Relaxed structures: Ca2SnO4

In Ca2SnO4, one Sn atom in 4 was replaced by Na, Sc or Re. All runs used one cell of 28 atoms, in which the atoms and the lattice relaxed.

Na substituting for Sn in Ca2SnO4 (Pbam), 1 in 4, spin-polarized, relaxed in r2SCAN:
{"group": "C2/m", "cell": {"a": 11.597, "b": 6.651, "c": 9.605, "beta": 91.02}, "sites": [["Ca", "8j", 0.0385, 0.2451, 0.6833], ["Ca", "8j", 0.2126, 0.2462, 0.1783], ["Na", "2b", 0, 0.5, 0], ["O", "4i", 0.0667, 0, 0.1998], ["O", "4i", 0.0755, 0.5, 0.2164], ["O", "4i", 0.1818, 0.5, 0.6958], ["O", "4i", 0.1856, 0, 0.6901], ["O", "8j", 0.12, 0.2209, 0.9502], ["O", "8j", 0.1369, 0.251, 0.4515], ["Sn", "2a", 0, 0, 0], ["Sn", "4i", 0.2486, 0.5, 0.5024]]}

Na substituting for Sn in Ca2SnO4 (Pbam), 1 in 4, spin-polarized, relaxed in PBEsol:
{"group": "C2/m", "cell": {"a": 11.592, "b": 6.623, "c": 9.561, "beta": 90.88}, "sites": [["Ca", "8j", 0.0378, 0.2484, 0.6849], ["Ca", "8j", 0.211, 0.2487, 0.1794], ["Na", "2b", 0, 0.5, 0], ["O", "4i", 0.0668, 0, 0.2012], ["O", "4i", 0.0757, 0.5, 0.2161], ["O", "4i", 0.1823, 0.5, 0.6976], ["O", "4i", 0.1833, 0, 0.691], ["O", "8j", 0.1221, 0.2185, 0.9492], ["O", "8j", 0.1363, 0.251, 0.4518], ["Sn", "2a", 0, 0, 0], ["Sn", "4i", 0.2485, 0.5, 0.5022]]}

Na substituting for Sn in Ca2SnO4 (Pbam), 1 in 4, spin-polarized, relaxed in r2SCAN+D3(BJ):
{"group": "C2/m", "cell": {"a": 11.558, "b": 6.626, "c": 9.557, "beta": 91.08}, "sites": [["Ca", "8j", 0.0386, 0.2452, 0.6833], ["Ca", "8j", 0.2126, 0.2462, 0.1781], ["Na", "2b", 0, 0.5, 0], ["O", "4i", 0.0668, 0, 0.2002], ["O", "4i", 0.0754, 0.5, 0.2164], ["O", "4i", 0.1817, 0.5, 0.6963], ["O", "4i", 0.1857, 0, 0.6906], ["O", "8j", 0.1199, 0.2217, 0.95], ["O", "8j", 0.1366, 0.2512, 0.4513], ["Sn", "2a", 0, 0, 0], ["Sn", "4i", 0.2487, 0.5, 0.5025]]}

Sc substituting for Sn in Ca2SnO4 (Pbam), 1 in 4, spin-polarized, relaxed in r2SCAN:
{"group": "C2/m", "cell": {"a": 11.5, "b": 6.552, "c": 9.661, "beta": 90.36}, "sites": [["Ca", "8j", 0.0358, 0.2495, 0.6834], ["Ca", "8j", 0.215, 0.2495, 0.178], ["O", "4i", 0.0679, 0, 0.1948], ["O", "4i", 0.0703, 0.5, 0.1966], ["O", "4i", 0.1822, 0.5, 0.6938], ["O", "4i", 0.1827, 0, 0.6924], ["O", "8j", 0.1141, 0.2464, 0.9519], ["O", "8j", 0.1363, 0.2505, 0.4517], ["Sc", "2b", 0, 0.5, 0], ["Sn", "2a", 0, 0, 0], ["Sn", "4i", 0.2497, 0.5, 0.5008]]}

Sc substituting for Sn in Ca2SnO4 (Pbam), 1 in 4, spin-polarized, relaxed in PBEsol:
{"group": "C2/m", "cell": {"a": 11.461, "b": 6.54, "c": 9.608, "beta": 90.33}, "sites": [["Ca", "8j", 0.0359, 0.2503, 0.684], ["Ca", "8j", 0.2143, 0.2503, 0.1778], ["O", "4i", 0.0684, 0, 0.1964], ["O", "4i", 0.0703, 0.5, 0.1968], ["O", "4i", 0.1821, 0.5, 0.6957], ["O", "4i", 0.1821, 0, 0.6943], ["O", "8j", 0.1147, 0.2473, 0.9517], ["O", "8j", 0.1353, 0.2506, 0.4517], ["Sc", "2b", 0, 0.5, 0], ["Sn", "2a", 0, 0, 0], ["Sn", "4i", 0.2498, 0.5, 0.5008]]}

Sc substituting for Sn in Ca2SnO4 (Pbam), 1 in 4, spin-polarized, relaxed in r2SCAN+D3(BJ):
{"group": "C2/m", "cell": {"a": 11.462, "b": 6.531, "c": 9.611, "beta": 90.39}, "sites": [["Ca", "8j", 0.0359, 0.2494, 0.6833], ["Ca", "8j", 0.2149, 0.2495, 0.1778], ["O", "4i", 0.068, 0, 0.1954], ["O", "4i", 0.0704, 0.5, 0.1971], ["O", "4i", 0.1821, 0.5, 0.6944], ["O", "4i", 0.1828, 0, 0.693], ["O", "8j", 0.1142, 0.2466, 0.9518], ["O", "8j", 0.136, 0.2505, 0.4516], ["Sc", "2b", 0, 0.5, 0], ["Sn", "2a", 0, 0, 0], ["Sn", "4i", 0.2497, 0.5, 0.5008]]}

Re substituting for Sn in Ca2SnO4 (Pbam), 1 in 4, spin-polarized, relaxed in r2SCAN:
{"group": "C2/m", "cell": {"a": 11.459, "b": 6.521, "c": 9.687, "beta": 90.04}, "sites": [["Ca", "8j", 0.035, 0.2483, 0.3173], ["Ca", "8j", 0.2143, 0.2491, 0.8191], ["O", "4i", 0.0683, 0.5, 0.8075], ["O", "4i", 0.0687, 0, 0.8071], ["O", "4i", 0.1816, 0.5, 0.3057], ["O", "4i", 0.183, 0, 0.3069], ["O", "8j", 0.1109, 0.2439, 0.0473], ["O", "8j", 0.1361, 0.2498, 0.5482], ["Re", "2a", 0, 0, 0], ["Sn", "2b", 0, 0.5, 0], ["Sn", "4i", 0.2496, 0.5, 0.4996]]}

Re substituting for Sn in Ca2SnO4 (Pbam), 1 in 4, spin-polarized, relaxed in PBEsol:
{"group": "C2/m", "cell": {"a": 11.418, "b": 6.517, "c": 9.625, "beta": 90.01}, "sites": [["Ca", "8j", 0.0355, 0.248, 0.317], ["Ca", "8j", 0.2138, 0.2489, 0.8194], ["O", "4i", 0.0686, 0, 0.8065], ["O", "4i", 0.0691, 0.5, 0.8055], ["O", "4i", 0.1813, 0.5, 0.3034], ["O", "4i", 0.1828, 0, 0.305], ["O", "8j", 0.111, 0.2412, 0.0475], ["O", "8j", 0.1351, 0.2496, 0.5484], ["Re", "2a", 0, 0, 0], ["Sn", "2b", 0, 0.5, 0], ["Sn", "4i", 0.2495, 0.5, 0.4996]]}

Re substituting for Sn in Ca2SnO4 (Pbam), 1 in 4, spin-polarized, relaxed in r2SCAN+D3(BJ):
{"group": "C2/m", "cell": {"a": 11.419, "b": 6.5, "c": 9.637, "beta": 90.05}, "sites": [["Ca", "8j", 0.0351, 0.2483, 0.3175], ["Ca", "8j", 0.2143, 0.2491, 0.8193], ["O", "4i", 0.0684, 0.5, 0.807], ["O", "4i", 0.0688, 0, 0.8065], ["O", "4i", 0.1816, 0.5, 0.3051], ["O", "4i", 0.1829, 0, 0.3063], ["O", "8j", 0.1112, 0.244, 0.0475], ["O", "8j", 0.1359, 0.2498, 0.5482], ["Re", "2a", 0, 0, 0], ["Sn", "2b", 0, 0.5, 0], ["Sn", "4i", 0.2496, 0.5, 0.4996]]}
